Relaxed structures: Si2N2O

In Si2N2O, one Si atom in 12 was replaced by B, Ga or Sb. All runs used one cell of 30 atoms, in which the atoms and the lattice relaxed.

Ga substituting for Si in Si2N2O (Cmc21), 1 in 12, spin-polarized, relaxed in PBE (VASP):
30
Lattice="-4.5325 2.7951 -4.9565 4.518 2.8009 -4.94 -0.0126 -5.5743 -4.936" pbc="T T T"
O -0.016 -1.088 -11.393
Si -1.603 -0.809 -11.062
Si 1.555 -0.823 -11.005
N -1.887 -0.604 -9.4
N 1.811 -0.715 -9.289
O 4.343 -1.498 -8.892
O 0.011 1.278 -8.669
Ga -2.962 -1.912 -8.554
Si 2.832 -1.929 -8.57
Si -1.576 0.854 -8.57
Si 1.584 0.839 -8.531
N 2.458 -2.11 -6.88
N -2.04 0.65 -6.888
N 2.044 0.678 -6.852
N -2.493 3.457 -6.866
N 2.487 3.473 -6.84
N -2.497 -2.116 -6.727
O 0.009 -1.054 -6.282
Si -1.599 -0.839 -6.052
Si 1.617 -0.83 -6.068
Si -2.91 1.933 -6.092
Si 2.921 1.963 -6.063
N -1.964 -0.731 -4.35
N 2.027 -0.676 -4.383
N -2.489 1.992 -4.439
N 2.475 2.1 -4.388
O 0.003 1.094 -3.762
Si -1.605 0.802 -3.593
Si 1.611 0.821 -3.591
O 0.006 -1.103 -1.346

Sb substituting for Si in Si2N2O (Cmc21), 1 in 12, spin-polarized, relaxed in PBE (VASP):
30
Lattice="-4.6489 2.7946 -5.0404 4.486 2.8285 -4.8718 -0.1126 -5.5546 -4.9174" pbc="T T T"
O -0.154 -0.98 -11.473
Si -1.759 -0.781 -11.154
Si 1.401 -0.816 -10.929
N -1.957 -0.572 -9.454
O 4.016 -1.457 -9.257
N 1.52 -0.695 -9.208
Si 2.581 -1.913 -8.583
Si -1.687 0.91 -8.582
O -0.119 1.38 -8.641
Sb -3.329 -1.752 -8.494
Si 1.446 0.894 -8.47
N 2.426 -2.07 -6.862
N -2.157 0.625 -6.91
N -2.614 3.463 -6.9
N 1.976 0.696 -6.819
N 2.393 3.455 -6.778
N -2.43 -2.188 -6.676
O -0.03 -1.018 -6.242
Si -3.038 1.925 -6.124
Si -1.634 -0.824 -6.025
Si 1.574 -0.799 -6.024
Si 2.865 1.962 -6.021
N -2.043 -0.712 -4.352
N -2.611 2.022 -4.447
N 1.971 -0.682 -4.328
N 2.387 2.08 -4.35
O -0.074 1.104 -3.732
Si -1.688 0.812 -3.584
Si 1.532 0.814 -3.539
O -0.001 -1.132 -1.331
